Relaxed structures: GeSb2S2Te2

In GeSb2S2Te2, every Sb atom was replaced by Sc, As or Bi. Each began in the structure of GeSb2S2Te2, and the atoms and the lattice relaxed within its symmetry.

GeAs2S2Te2 (I-4m2), held on the lattice of GeSb2S2Te2, relaxed in PBE:
{"group": "I-4m2", "cell": {"a": 5.901, "c": 10.924}, "sites": [["As", "2b", 0, 0, 0.5], ["As", "2d", 0, 0.5, 0.75], ["Ge", "2a", 0, 0, 0], ["S", "4e", 0, 0, 0.258], ["Te", "4f", 0, 0.5, 0.0143]]}
